TiRh4Cd2Al (P4/mmm)

This crystal was built from TiRh4Zn2Al (P4/mmm) by replacing Zn by Cd.

The geometry is from r2SCAN (VASP, 450 eV cutoff) under symmetry constraints. Values from PBEsol (Quantum ESPRESSO) and the machine-learned potential PET-MAD-S 1.6 follow a separate relaxation.

Computing times, on virtual CPUs of a shared Intel Xeon server
Method | k-points | One run
r2SCAN (VASP) | 9×9×6 | not given
r2SCAN (GPAW) | 9×9×6 | 2.7 min on 8 CPUs
PBEsol (Quantum ESPRESSO) | 9×9×6 | not given
MS-B86bl (VASP) | 9×9×6 | not given
PET-MAD-S 1.6 | n/a | under 1 s on 1 CPU
One run is the wall time to compute the 8-atom cell from scratch, at fixed geometry with those k-points, plus any analysis of its bands, orbitals and charges, which differs between methods.

The density of states is a broadened average over interpolated bands, and can be 20% or more from the value at the Fermi level itself.

Property | Method and value
Formation energy (eV/atom) | r2SCAN gives −0.592, PBEsol gives −0.542, PET-MAD-S 1.6 gives −0.596
Volume per atom (Å³) | r2SCAN gives 15.09, PBEsol gives 14.82, PET-MAD-S 1.6 gives 15.11
Bulk modulus (GPa) | PET-MAD-S 1.6 gives 174
Density of states within 0.4 eV of E_F (states/eV per atom) | r2SCAN gives 0.28, PBEsol gives 0.30

It has no band gap in r2SCAN, and the states at the Fermi level are mainly Rh d.

At 0 K, PET-MAD-S 1.6 finds no imaginary vibration in a supercell of 64 atoms.

data_TiRh4Cd2Al
_symmetry_space_group_name_H-M 'P4/mmm'
_symmetry_Int_Tables_number 123
_cell_length_a 4.39
_cell_length_b 4.39
_cell_length_c 6.267
_cell_angle_alpha 90
_cell_angle_beta 90
_cell_angle_gamma 90
loop_
_atom_site_label
_atom_site_fract_x
_atom_site_fract_y
_atom_site_fract_z
Al1 0.5 0.5 0.5
Ti1 0 0 0
Cd1 0 0 0.5
Cd2 0.5 0.5 0
Rh1 0 0.5 0.2533